Relaxed structures: Mn2Fe2PdPt5Ni6

In Mn2Fe2PdPt5Ni6, every Fe atom was replaced by Co or Ru. Each began in the structure of Mn2Fe2PdPt5Ni6, and the atoms and the lattice relaxed within its symmetry.

Mn2Fe2PdPt5Ni6 (Fmm2), spin-polarized, relaxed in r2SCAN (VASP):
{"group": "Fmm2", "cell": {"a": 7.362, "b": 7.549, "c": 15.04}, "sites": [["Fe", "8d", 0.2495, 0, 0.4999], ["Mn", "8d", 0.2499, 0, 0.2501], ["Ni", "8b", 0.25, 0.25, 0.1173], ["Ni", "8b", 0.25, 0.25, 0.3828], ["Ni", "8c", 0, 0.2498, 0.5], ["Pd", "4a", 0, 0, 0.8824], ["Pt", "4a", 0, 0, 0.1165], ["Pt", "4a", 0, 0, 0.3825], ["Pt", "4a", 0, 0, 0.6179], ["Pt", "8c", 0, 0.2499, 0.7503]]}

Mn2Co2PdPt5Ni6 (Fmm2), spin-polarized, relaxed in PBEsol (VASP):
{"group": "Fmm2", "cell": {"a": 7.275, "b": 7.415, "c": 14.883}, "sites": [["Co", "8d", 0.2494, 0, 0.4999], ["Mn", "8d", 0.2499, 0, 0.7501], ["Ni", "8b", 0.25, 0.25, 0.1178], ["Ni", "8b", 0.25, 0.25, 0.3825], ["Ni", "8c", 0, 0.2496, 0.5], ["Pd", "4a", 0, 0, 0.882], ["Pt", "4a", 0, 0, 0.1167], ["Pt", "4a", 0, 0, 0.3822], ["Pt", "4a", 0, 0, 0.6182], ["Pt", "8c", 0, 0.25, 0.7503]]}

Mn2Ru2PdPt5Ni6 (Fmm2), spin-polarized, relaxed in PBEsol (VASP):
{"group": "Fmm2", "cell": {"a": 7.349, "b": 7.408, "c": 15.124}, "sites": [["Mn", "8c", 0, 0.2494, 0.7501], ["Ni", "8b", 0.25, 0.25, 0.1183], ["Ni", "8b", 0.25, 0.25, 0.3812], ["Ni", "8d", 0.2493, 0, 0.4999], ["Pd", "4a", 0, 0, 0.6216], ["Pt", "4a", 0, 0, 0.1207], ["Pt", "4a", 0, 0, 0.38], ["Pt", "4a", 0, 0, 0.8788], ["Pt", "8d", 0.2494, 0, 0.2498], ["Ru", "8c", 0, 0.2492, 0.0001]]}
